TaVSi4 (P4/nmm)

TaVSi4 was modelled from VSi2 (P6422) by relaxing it anew from the MoSi2 type structure, then making a 2 + 2 superlattice of V and Ta (001) planes.

r2SCAN: meta-GGA DFT (VASP), gave the structure
PBEsol: plane-wave DFT (VASP), relaxed for itself
MACE-MPA-0: machine-learned potential, relaxed for itself

Computing times, on virtual CPUs of a shared Intel Xeon server
Method | k-points | One run
r2SCAN (VASP) | 11×11×2 | not given
r2SCAN (GPAW) | 11×11×2 | 2.2 min on 8 CPUs
PBEsol (VASP) | 11×11×2 | not given
rMS-RPBEl (VASP) | 11×11×2 | not given
MACE-MPA-0 | n/a | under 1 s on 1 CPU
PBEsol+DMFT (w2dynamics) | 12×12×2 | not given
One run is the wall time to compute the 12-atom cell from scratch, at fixed geometry with those k-points, plus any analysis of its bands, orbitals and charges, which differs between methods. DMFT's k-points and times are for primitive cells, which can have fewer atoms, and one run covers its bands and all the iterations of its loop.

The density of states is a broadened average over interpolated bands, and can be 20% or more from the value at the Fermi level itself.

The crystal is tetragonal, P4/nmm (No. 129, origin choice 1), with a = 3.199 Å, c = 15.921 Å. Its sites are Si 2c (1/2, 0, 0.0409), 2c (0, 1/2, 0.4591), 2c (0, 1/2, 0.3014), 2c (1/2, 0, 0.2194); Ta 2c (0, 1/2, 0.1293); V 2c (1/2, 0, 0.3794).

Formation energy (eV/atom): r2SCAN gives −0.358, PBEsol gives −0.501, MACE-MPA-0 gives −0.414
Volume per atom (Å³): r2SCAN gives 13.58, PBEsol gives 13.50, MACE-MPA-0 gives 13.61
Bulk modulus (GPa): MACE-MPA-0 gives 201
Density of states within 0.4 eV of E_F (states/eV per atom): r2SCAN gives 0.34, PBEsol gives 0.37

It has no band gap in r2SCAN, and the states at the Fermi level are mainly V d and Ta d. Dynamical mean-field theory (PBEsol+DMFT in w2dynamics; U = 4.9 eV and J = 0.64 eV on V d) describes the paramagnet at 600 K. Such results depend on U and J. The paramagnet is a Fermi liquid. It has a mass enhancement of 1.1 and no large unscreened d moment.

At 0 K, MACE-MPA-0 finds no imaginary vibration in a supercell of 48 atoms.